Relaxed structures: Ti3Sn

In Ti3Sn, every Ti atom was replaced by Zr or Hf. Each began in the structure of Ti3Sn, and the atoms and the lattice relaxed within its symmetry.

Ti3Sn (Pm-3m), relaxed in r2SCAN-L (VASP):
{"group": "Pm-3m", "cell": {"a": 4.155}, "sites": [["Sn", "1a", 0, 0, 0], ["Ti", "3c", 0, 0.5, 0.5]]}

Zr3Sn (Pm-3m), relaxed in r2SCAN-L (VASP):
{"group": "Pm-3m", "cell": {"a": 4.47}, "sites": [["Sn", "1a", 0, 0, 0], ["Zr", "3c", 0, 0.5, 0.5]]}

Zr3Sn (Pm-3m), relaxed in rSCAN (GPAW):
{"group": "Pm-3m", "cell": {"a": 4.459}, "sites": [["Sn", "1a", 0, 0, 0], ["Zr", "3c", 0, 0.5, 0.5]]}

Hf3Sn (Pm-3m), relaxed in PBEsol+SOC (our DFT code):
{"group": "Pm-3m", "cell": {"a": 4.372}, "sites": [["Hf", "3c", 0, 0.5, 0.5], ["Sn", "1a", 0, 0, 0]]}

Hf3Sn (Pm-3m), relaxed in r2SCAN-L (VASP):
{"group": "Pm-3m", "cell": {"a": 4.417}, "sites": [["Hf", "3c", 0, 0.5, 0.5], ["Sn", "1a", 0, 0, 0]]}

Hf3Sn (Pm-3m), relaxed in rSCAN (GPAW):
{"group": "Pm-3m", "cell": {"a": 4.417}, "sites": [["Hf", "3c", 0, 0.5, 0.5], ["Sn", "1a", 0, 0, 0]]}

Hf3Sn (Pm-3m), relaxed in HISS (our DFT code):
{"group": "Pm-3m", "cell": {"a": 4.429}, "sites": [["Hf", "3c", 0, 0.5, 0.5], ["Sn", "1a", 0, 0, 0]]}

Hf3Sn (Pm-3m), held on the lattice of Ti3Sn, relaxed in r2SCAN (our DFT code):
{"group": "Pm-3m", "cell": {"a": 4.154}, "sites": [["Hf", "3c", 0, 0.5, 0.5], ["Sn", "1a", 0, 0, 0]]}

Hf3Sn (Pm-3m), held on the lattice of Ti3Sn, relaxed in PBEsol (Quantum ESPRESSO):
{"group": "Pm-3m", "cell": {"a": 4.114}, "sites": [["Hf", "3c", 0, 0.5, 0.5], ["Sn", "1a", 0, 0, 0]]}

Hf3Sn (Pm-3m), held on the lattice of Ti3Sn, relaxed in PBEsol+SOC (our DFT code):
{"group": "Pm-3m", "cell": {"a": 4.112}, "sites": [["Hf", "3c", 0, 0.5, 0.5], ["Sn", "1a", 0, 0, 0]]}

Hf3Sn (Pm-3m), held on the lattice of Ti3Sn, relaxed in r2SCAN-L (VASP):
{"group": "Pm-3m", "cell": {"a": 4.155}, "sites": [["Hf", "3c", 0, 0.5, 0.5], ["Sn", "1a", 0, 0, 0]]}

Hf3Sn (Pm-3m), held on the lattice of Ti3Sn, relaxed in rSCAN (GPAW):
{"group": "Pm-3m", "cell": {"a": 4.147}, "sites": [["Hf", "3c", 0, 0.5, 0.5], ["Sn", "1a", 0, 0, 0]]}

Hf3Sn (Pm-3m), held on the lattice of Ti3Sn, relaxed in HSE06 (our DFT code):
{"group": "Pm-3m", "cell": {"a": 4.146}, "sites": [["Hf", "3c", 0, 0.5, 0.5], ["Sn", "1a", 0, 0, 0]]}

Hf3Sn (Pm-3m), held on the lattice of Ti3Sn, relaxed in HISS (our DFT code):
{"group": "Pm-3m", "cell": {"a": 4.141}, "sites": [["Hf", "3c", 0, 0.5, 0.5], ["Sn", "1a", 0, 0, 0]]}
